Computed properties of WPtNi (P4/nmm)

WPtNi was built from WPtCu (P4/nmm) by replacing Cu by Ni.

r2SCAN: meta-GGA DFT (our DFT code), gave the structure
HSE06: hybrid DFT (our DFT code), relaxed for itself
PBEsol: plane-wave DFT (our DFT code), relaxed for itself
optB88-vdW+SOC: plane-wave DFT (VASP), at the r2SCAN geometry

Computing times, on virtual CPUs of a shared AMD EPYC server
Method | k-points | One run
r2SCAN (our DFT code) | 15×15×4 | 86 s on 2 CPUs
PBEsol (our DFT code) | 15×15×4 | 79 s on 1 CPU
optB88-vdW+SOC (VASP) | 15×15×4 | not given
r2SCAN (our DFT code, second run) | 15×15×4 | 97 s on 1 CPU
HSE06 (our DFT code) | 12×12×3 | 74 s on 8 CPUs
PBEsol+DMFT (w2dynamics) | 18×18×4 | not given
One run is the wall time to compute the 6-atom cell from scratch, at fixed geometry with those k-points, plus any analysis of its bands, orbitals and charges, which differs between methods. DMFT's k-points and times are for primitive cells, which can have fewer atoms, and one run covers its bands and all the iterations of its loop.

r2SCAN tends to overstate a metal's moments. HSE06 tends to make a metal's bands too wide and its moments too large, so a GGA is often nearer to measurement. The density of states is a broadened average over interpolated bands, and can be 20% or more from the value at the Fermi level itself. Bulk WPtNi was computed with parallel spins. At its relaxed geometry under PBEsol, one antiparallel start ends within 15 meV per magnetic atom, so the true order is left open. That test may not hold for r2SCAN, which finds much larger moments.

Property | r2SCAN | HSE06 | PBEsol | optB88-vdW+SOC
Formation energy (eV/atom) | −0.085 | −0.163 | −0.095 | n/a
Spin moment per atom (μB) | 0.29 | 0.36 | 0.19 | 0.17
Volume per atom (Å³) | 13.96 | 14.19 | 13.74 | n/a
Bulk modulus (GPa) | n/a | n/a | 267 | n/a
Density of states at E_F (states/eV per atom) | 0.77 | 0.42 | 1.17 | 1.13
Shear modulus (GPa) | n/a | n/a | 101 | n/a

It has no band gap in r2SCAN, and the states at the Fermi level are mainly Ni d and W d. It has none in HSE06 either. The force field EAM has no result, as it relaxes the crystal to another structure. Dynamical mean-field theory (PBEsol+DMFT in w2dynamics; U = 8.5 eV and J = 0.93 eV on Ni d) describes the paramagnet at 600 K. Such results depend on U and J. The paramagnet is a Fermi liquid. It has a mass enhancement of 1.9 and no large unscreened d moment.

At 0 K, r2SCAN finds no imaginary vibration at the zone centre.

The crystal is tetragonal (P4/nmm). Its primitive cell in extended XYZ format, in Å:
6
Lattice="0 -1.9262 1.9262 0 1.9262 1.9262 -11.2895 0 0" pbc="T T T"
Ni -4.933 -0.963 0.963
Ni -6.356 0.963 0.963
W -1.103 -0.963 0.963
W -10.187 0.963 0.963
Pt -8.239 -0.963 0.963
Pt -3.051 0.963 0.963